Computed properties of K2CdPbPSb (Pm)

K2CdPbPSb was built from K2Sn2PSb (P3m1; itself made from NaSnSb by substitution) by replacing Sn by Pb, then making a 1 + 1 superlattice of Pb and Cd (11-20) planes.

How was it computed?
PBE: plane-wave DFT (VASP), gave the structure
HSE06@PBE: hybrid DFT (GPAW), at the PBE geometry
PET-OMAD-S: machine-learned potential, relaxed for itself
rSCAN: meta-GGA DFT (GPAW), at the PBE geometry

Computing times, on virtual CPUs of a shared server
Method | k-points | One run
PBE (VASP) | 6×4×2 | not given
rSCAN (GPAW) | 6×4×2 | 19 min on 8 CPUs
HSE06@PBE (GPAW) | 4×2×1 | 3.7 min on 4 CPUs
PET-OMAD-S | n/a | under 1 s on 1 CPU
One run is the wall time to compute the 12-atom cell from scratch, at fixed geometry with those k-points, plus any analysis of its bands, orbitals and charges, which differs between methods.

Spin-orbit coupling is left out of the properties listed below, though the crystal holds Pb. The formation energy's elemental references include orthorhombic P.

Where are the atoms?
The crystal is monoclinic (Pm). Its primitive cell in fractional coordinates:
a, b, c = 4.596, 7.954, 11.85 Å; α, β, γ = 90°, 90°, 90°
P 0 0.669 0.8007
P 0.5 0.1632 0.7914
K 0 0.3394 0.9628
K 0.5 0.8261 0.9776
K 0 0.6837 0.4973
K 0.5 0.1577 0.5036
Cd 0 0.9984 0.768
Cd 0 0.0092 0.2567
Pb 0.5 0.5042 0.7075
Pb 0.5 0.4797 0.1867
Sb 0 0.3469 0.321
Sb 0.5 0.8226 0.2887

What does the calculation predict?
Band gap (eV): PBE gives 0.12, HSE06@PBE gives 0.55, rSCAN gives 0.24
Formation energy (eV/atom): PBE gives −0.266, PET-OMAD-S gives −0.247
Volume per atom (Å³): PBE gives 36.10, PET-OMAD-S gives 34.04
Bulk modulus (GPa): PET-OMAD-S gives 20

The PBE gap is so narrow that the bands may be crossed or inverted.

What is known of its stability?
At 0 K, PET-OMAD-S finds no imaginary vibration in a supercell of 48 atoms.